Relaxed structures: NbN

The crystal structure of NbN was changed from I41md to rocksalt, NiAs type, WC type or zinc blende. The composition was held, and the atoms and the lattice relaxed within each structure's symmetry.

NbN (P63/mmc), relaxed in LDA (VASP):
{"group": "P6_3/mmc", "cell": {"a": 2.891, "c": 5.783}, "sites": [["N", "2c", "1/3", "2/3", 0.25], ["Nb", "2a", 0, 0, 0]]}

NbN (P-6m2), relaxed in LDA (VASP):
{"group": "P-6m2", "cell": {"a": 2.921, "c": 2.841}, "sites": [["N", "1d", "1/3", "2/3", 0.5], ["Nb", "1a", 0, 0, 0]]}
